Magnetic moments of CsK2V8O17 (Cm)

The starting structure is that of K3Ti8O17 (Cm), with Ti replaced by V, and the K on one of its sites replaced by Cs.

Method
VASP relaxed the atoms and the lattice in PBE+U, with PBE PAW potentials (O, K_sv, V_pv, Cs_sv), a 520 eV cutoff, Gaussian smearing of 0.05 eV, U = 3.25 eV on V d and 6×6×2 k-points along the computed cell's own vectors. r2SCAN was run once at that geometry, with no U, from the same starting spins. The spins are collinear and spin–orbit coupling is left out, so no moment has an orbital part. An atom's moment is the part within a sphere round it, so the atoms' moments needn't add up to the cell's. In a test, such moments on V to Ni lay typically 0.2 to 0.4 μB from measured ordered moments. In a test, a search of spin orders like the one below ended with antiparallel spins for three in four known antiferromagnets, and with parallel ones for seven in eight ferromagnets.

Computing times, on virtual CPUs of a shared Intel Xeon server
Method | k-points | Work | Runs | Total CPU time
PBE+U (VASP) | 6×6×2 | 1 cell of 28 atoms, relaxed | 10 | 15 h
r2SCAN (VASP) | 6×6×2 | 1 cell of 28 atoms, fixed geometry | 1 | 3.2 h
A total includes any relaxation, mostly from another method's geometry, and further runs for band edges, spin states, other properties or references, whose cells and meshes can differ.

The PBE+U formation energy is against the pure elements, each relaxed by the same method but with no U on V. It includes the fitted corrections of Wang et al. (2021) that the Materials Project uses: −0.687 eV for each O and −1.700 eV for each V. In a test on known compounds, such values lay typically 0.05 eV per atom from measured enthalpies, and over 0.18 in one case of ten. It doesn't show whether the crystal is stable against other compounds.

Structure
The crystal is monoclinic (Cm). Its 28-atom cell in POSCAR format:
CsK2V8O17
1.0
0 -3.9363 0
-8.0123 1.9682 0.0179
1.1605 0 -11.9286
O K V Cs
17 2 8 1
Direct
0.8272 0.6544 0.071
0.1759 0.3519 0.9313
0.7265 0.453 0.5663
0.2708 0.5416 0.4308
0.6408 0.2816 0.0804
0.3596 0.7193 0.9185
0.6856 0.3712 0.3202
0.314 0.6281 0.6815
0.8829 0.7659 0.541
0.1135 0.2271 0.4602
0.0095 0.019 0.0019
0.8478 0.6957 0.2973
0.1524 0.3048 0.702
0.7733 0.5466 0.8142
0.2243 0.4486 0.18
0.9345 0.8689 0.7787
0.0672 0.1345 0.2206
0.5596 0.1193 0.8384
0.4416 0.8833 0.1796
0.8408 0.6816 0.6735
0.1552 0.3105 0.3205
0.7517 0.5033 0.1629
0.2496 0.4992 0.8341
0.8872 0.7744 0.9215
0.1117 0.2234 0.0676
0.7952 0.5904 0.4169
0.2024 0.4047 0.5782
0.5119 0.0239 0.5498

Spin moments in μB, in the same order of atoms:
PBE+U: −0.11 −0.09 −0.01 −0.01 −0.01 −0.05 −0.01 −0.02 −0.07 0.02 −0.13 −0.08 −0.07 −0.01 −0.02 −0.04 −0.07 0.00 0.00 1.08 1.06 1.11 1.11 1.84 1.14 1.04 1.04 0.00
r2SCAN: −0.12 −0.13 0.00 0.00 −0.01 −0.06 −0.01 0.00 −0.10 0.01 −0.16 −0.10 −0.09 0.00 −0.01 −0.07 −0.09 0.00 0.00 1.10 1.04 1.12 1.16 1.74 1.23 1.03 1.02 0.00

Results
Property | Method and value
Net spin moment of the 28-atom cell | PBE+U gives 9.00 μB, r2SCAN gives 9.00 μB
Formation energy | PBE+U gives −2.451 eV/atom
Volume | PBE+U gives 13.43 Å³ per atom

In PBE+U the state given has parallel spins, and a gap at the computed k-points. Its spins started with sizes of 3 μB on V. The crystal was first relaxed from a start with parallel spins, and two other patterns of signs were then tried at that geometry. The first state is the one given. The nearest other had antiparallel spins that don't cancel, with a net moment of 1.00 μB for this cell, and lay 9 meV per atom of V above it. So small a difference leaves the true order open. The relaxation kept the symmetry of the atoms and their starting spins. Any distortions of under 0.02 Å were then averaged out.